Relaxed structures: Ti2AlC

In Ti2AlC, every Ti atom was replaced by V, Nb or Hf. Each began in the structure of Ti2AlC, and the atoms and the lattice relaxed within its symmetry.

Ti2AlC (R-3m), relaxed in AM05 (VASP):
{"group": "R-3m", "cell": {"a": 3.036, "c": 20.562}, "sites": [["Al", "3a", 0, 0, 0], ["C", "3b", 0, 0, 0.5], ["Ti", "6c", 0, 0, 0.222]]}

Ti2AlC (R-3m), relaxed in OFR2 (VASP):
{"group": "R-3m", "cell": {"a": 3.048, "c": 20.567}, "sites": [["Al", "3a", 0, 0, 0], ["C", "3b", 0, 0, 0.5], ["Ti", "6c", 0, 0, 0.2224]]}

Ti2AlC (R-3m), relaxed in r2SCAN+SOC (our DFT code):
{"group": "R-3m", "cell": {"a": 3.057, "c": 20.656}, "sites": [["Al", "3a", 0, 0, 0], ["C", "3b", 0, 0, 0.5], ["Ti", "6c", 0, 0, 0.2221]]}

Ti2AlC (R-3m), relaxed in HSE06 (our DFT code):
{"group": "R-3m", "cell": {"a": 3.044, "c": 20.588}, "sites": [["Al", "3a", 0, 0, 0], ["C", "3b", 0, 0, 0.5], ["Ti", "6c", 0, 0, 0.2218]]}

Ti2AlC (R-3m), relaxed in WC (SIESTA):
{"group": "R-3m", "cell": {"a": 3.048, "c": 20.622}, "sites": [["Al", "3a", 0, 0, 0], ["C", "3b", 0, 0, 0.5], ["Ti", "6c", 0, 0, 0.222]]}

V2AlC (R-3m), relaxed in PBEsol (our DFT code):
{"group": "R-3m", "cell": {"a": 2.886, "c": 19.831}, "sites": [["Al", "3a", 0, 0, 0], ["C", "3b", 0, 0, 0.5], ["V", "6c", 0, 0, 0.2217]]}

V2AlC (R-3m), relaxed in AM05 (VASP):
{"group": "R-3m", "cell": {"a": 2.885, "c": 19.85}, "sites": [["Al", "3a", 0, 0, 0], ["C", "3b", 0, 0, 0.5], ["V", "6c", 0, 0, 0.2218]]}

V2AlC (R-3m), relaxed in r2SCAN+SOC (our DFT code):
{"group": "R-3m", "cell": {"a": 2.894, "c": 19.977}, "sites": [["Al", "3a", 0, 0, 0], ["C", "3b", 0, 0, 0.5], ["V", "6c", 0, 0, 0.2219]]}

V2AlC (R-3m), relaxed in HSE06 (our DFT code):
{"group": "R-3m", "cell": {"a": 2.878, "c": 19.845}, "sites": [["Al", "3a", 0, 0, 0], ["C", "3b", 0, 0, 0.5], ["V", "6c", 0, 0, 0.2215]]}

V2AlC (R-3m), relaxed in WC (SIESTA):
{"group": "R-3m", "cell": {"a": 2.897, "c": 19.932}, "sites": [["Al", "3a", 0, 0, 0], ["C", "3b", 0, 0, 0.5], ["V", "6c", 0, 0, 0.2218]]}

Nb2AlC (R-3m), relaxed in PBEsol (our DFT code):
{"group": "R-3m", "cell": {"a": 3.102, "c": 20.983}, "sites": [["Al", "3a", 0, 0, 0], ["C", "3b", 0, 0, 0.5], ["Nb", "6c", 0, 0, 0.2242]]}

Nb2AlC (R-3m), relaxed in AM05 (VASP):
{"group": "R-3m", "cell": {"a": 3.108, "c": 21.012}, "sites": [["Al", "3a", 0, 0, 0], ["C", "3b", 0, 0, 0.5], ["Nb", "6c", 0, 0, 0.2244]]}

Nb2AlC (R-3m), relaxed in r2SCAN+SOC (our DFT code):
{"group": "R-3m", "cell": {"a": 3.117, "c": 21.136}, "sites": [["Al", "3a", 0, 0, 0], ["C", "3b", 0, 0, 0.5], ["Nb", "6c", 0, 0, 0.2244]]}

Nb2AlC (R-3m), relaxed in HSE06 (our DFT code):
{"group": "R-3m", "cell": {"a": 3.107, "c": 21.043}, "sites": [["Al", "3a", 0, 0, 0], ["C", "3b", 0, 0, 0.5], ["Nb", "6c", 0, 0, 0.2238]]}

Nb2AlC (R-3m), relaxed in WC (SIESTA):
{"group": "R-3m", "cell": {"a": 3.112, "c": 21.015}, "sites": [["Al", "3a", 0, 0, 0], ["C", "3b", 0, 0, 0.5], ["Nb", "6c", 0, 0, 0.2244]]}

Hf2AlC (R-3m), relaxed in PBEsol (our DFT code):
{"group": "R-3m", "cell": {"a": 3.243, "c": 21.425}, "sites": [["Al", "3a", 0, 0, 0], ["C", "3b", 0, 0, 0.5], ["Hf", "6c", 0, 0, 0.2246]]}

Hf2AlC (R-3m), relaxed in AM05 (VASP):
{"group": "R-3m", "cell": {"a": 3.235, "c": 21.455}, "sites": [["Al", "3a", 0, 0, 0], ["C", "3b", 0, 0, 0.5], ["Hf", "6c", 0, 0, 0.2244]]}

Hf2AlC (R-3m), relaxed in OFR2 (VASP):
{"group": "R-3m", "cell": {"a": 3.249, "c": 21.404}, "sites": [["Al", "3a", 0, 0, 0], ["C", "3b", 0, 0, 0.5], ["Hf", "6c", 0, 0, 0.225]]}

Hf2AlC (R-3m), relaxed in r2SCAN+SOC (our DFT code):
{"group": "R-3m", "cell": {"a": 3.261, "c": 21.479}, "sites": [["Al", "3a", 0, 0, 0], ["C", "3b", 0, 0, 0.5], ["Hf", "6c", 0, 0, 0.2248]]}

Hf2AlC (R-3m), relaxed in HSE06 (our DFT code):
{"group": "R-3m", "cell": {"a": 3.269, "c": 21.538}, "sites": [["Al", "3a", 0, 0, 0], ["C", "3b", 0, 0, 0.5], ["Hf", "6c", 0, 0, 0.2245]]}

Hf2AlC (R-3m), relaxed in WC (SIESTA):
{"group": "R-3m", "cell": {"a": 3.25, "c": 21.427}, "sites": [["Al", "3a", 0, 0, 0], ["C", "3b", 0, 0, 0.5], ["Hf", "6c", 0, 0, 0.2247]]}

V2AlC (R-3m), held on the lattice of Ti2AlC, relaxed in r2SCAN (our DFT code):
{"group": "R-3m", "cell": {"a": 3.056, "c": 20.657}, "sites": [["Al", "3a", 0, 0, 0], ["C", "3b", 0, 0, 0.5], ["V", "6c", 0, 0, 0.2183]]}

V2AlC (R-3m), held on the lattice of Ti2AlC, relaxed in PBEsol (our DFT code):
{"group": "R-3m", "cell": {"a": 3.038, "c": 20.544}, "sites": [["Al", "3a", 0, 0, 0], ["C", "3b", 0, 0, 0.5], ["V", "6c", 0, 0, 0.2183]]}

V2AlC (R-3m), held on the lattice of Ti2AlC, relaxed in AM05 (VASP):
{"group": "R-3m", "cell": {"a": 3.036, "c": 20.562}, "sites": [["Al", "3a", 0, 0, 0], ["C", "3b", 0, 0, 0.5], ["V", "6c", 0, 0, 0.2184]]}

V2AlC (R-3m), held on the lattice of Ti2AlC, relaxed in r2SCAN+SOC (our DFT code):
{"group": "R-3m", "cell": {"a": 3.057, "c": 20.656}, "sites": [["Al", "3a", 0, 0, 0], ["C", "3b", 0, 0, 0.5], ["V", "6c", 0, 0, 0.2183]]}

V2AlC (R-3m), held on the lattice of Ti2AlC, relaxed in HSE06 (our DFT code):
{"group": "R-3m", "cell": {"a": 3.044, "c": 20.588}, "sites": [["Al", "3a", 0, 0, 0], ["C", "3b", 0, 0, 0.5], ["V", "6c", 0, 0, 0.2176]]}

V2AlC (R-3m), held on the lattice of Ti2AlC, relaxed in WC (SIESTA):
{"group": "R-3m", "cell": {"a": 3.048, "c": 20.621}, "sites": [["Al", "3a", 0, 0, 0], ["C", "3b", 0, 0, 0.5], ["V", "6c", 0, 0, 0.2185]]}
